Relaxed structures: Cu3SbSe4

In Cu3SbSe4, every Se atom was replaced by S or Te. Each began in the structure of Cu3SbSe4, and the atoms and the lattice relaxed within its symmetry.

Cu3SbSe4 (I-42m), relaxed in vdW-DF3-opt1 (Quantum ESPRESSO):
{"group": "I-42m", "cell": {"a": 5.647, "c": 11.23}, "sites": [["Cu", "2a", 0, 0, 0], ["Cu", "4d", 0, 0.5, 0.25], ["Sb", "2b", 0, 0, 0.5], ["Se", "8i", 0.2294, 0.2294, 0.8645]]}

Cu3SbSe4 (I-42m), relaxed in LDA (VASP):
{"group": "I-42m", "cell": {"a": 5.578, "c": 11.099}, "sites": [["Cu", "2a", 0, 0, 0], ["Cu", "4d", 0, 0.5, 0.25], ["Sb", "2b", 0, 0, 0.5], ["Se", "8i", 0.2293, 0.2293, 0.8644]]}

Cu3SbS4 (I-42m), relaxed in vdW-DF3-opt1 (Quantum ESPRESSO):
{"group": "I-42m", "cell": {"a": 5.363, "c": 10.676}, "sites": [["Cu", "2a", 0, 0, 0], ["Cu", "4d", 0, 0.5, 0.25], ["S", "8i", 0.2318, 0.2318, 0.8658], ["Sb", "2b", 0, 0, 0.5]]}

Cu3SbS4 (I-42m), relaxed in LDA (SIESTA):
{"group": "I-42m", "cell": {"a": 5.321, "c": 10.596}, "sites": [["Cu", "2a", 0, 0, 0], ["Cu", "4d", 0, 0.5, 0.25], ["S", "8i", 0.2305, 0.2305, 0.8651], ["Sb", "2b", 0, 0, 0.5]]}

Cu3SbTe4 (I-42m), relaxed in vdW-DF3-opt1 (Quantum ESPRESSO):
{"group": "I-42m", "cell": {"a": 6.064, "c": 12.048}, "sites": [["Cu", "2a", 0, 0, 0], ["Cu", "4d", 0, 0.5, 0.25], ["Sb", "2b", 0, 0, 0.5], ["Te", "8i", 0.2271, 0.2271, 0.8632]]}

Cu3SbTe4 (I-42m), relaxed in LDA (VASP):
{"group": "I-42m", "cell": {"a": 5.977, "c": 11.88}, "sites": [["Cu", "2a", 0, 0, 0], ["Cu", "4d", 0, 0.5, 0.25], ["Sb", "2b", 0, 0, 0.5], ["Te", "8i", 0.2261, 0.2261, 0.8627]]}

Cu3SbS4 (I-42m), held on the lattice of Cu3SbSe4, relaxed in r2SCAN (our DFT code):
{"group": "I-42m", "cell": {"a": 5.664, "c": 11.291}, "sites": [["Cu", "2a", 0, 0, 0], ["Cu", "4d", 0, 0.5, 0.25], ["S", "8i", 0.2416, 0.2416, 0.8696], ["Sb", "2b", 0, 0, 0.5]]}

Cu3SbS4 (I-42m), held on the lattice of Cu3SbSe4, relaxed in PBEsol (our DFT code):
{"group": "I-42m", "cell": {"a": 5.626, "c": 11.189}, "sites": [["Cu", "2a", 0, 0, 0], ["Cu", "4d", 0, 0.5, 0.25], ["S", "8i", 0.2349, 0.2349, 0.8671], ["Sb", "2b", 0, 0, 0.5]]}

Cu3SbS4 (I-42m), held on the lattice of Cu3SbSe4, relaxed in vdW-DF3-opt1 (Quantum ESPRESSO):
{"group": "I-42m", "cell": {"a": 5.647, "c": 11.23}, "sites": [["Cu", "2a", 0, 0, 0], ["Cu", "4d", 0, 0.5, 0.25], ["S", "8i", 0.2338, 0.2338, 0.8667], ["Sb", "2b", 0, 0, 0.5]]}

Cu3SbS4 (I-42m), held on the lattice of Cu3SbSe4, relaxed in LDA (SIESTA):
{"group": "I-42m", "cell": {"a": 5.636, "c": 11.208}, "sites": [["Cu", "2a", 0, 0, 0], ["Cu", "4d", 0, 0.5, 0.25], ["S", "8i", 0.2324, 0.2324, 0.8659], ["Sb", "2b", 0, 0, 0.5]]}
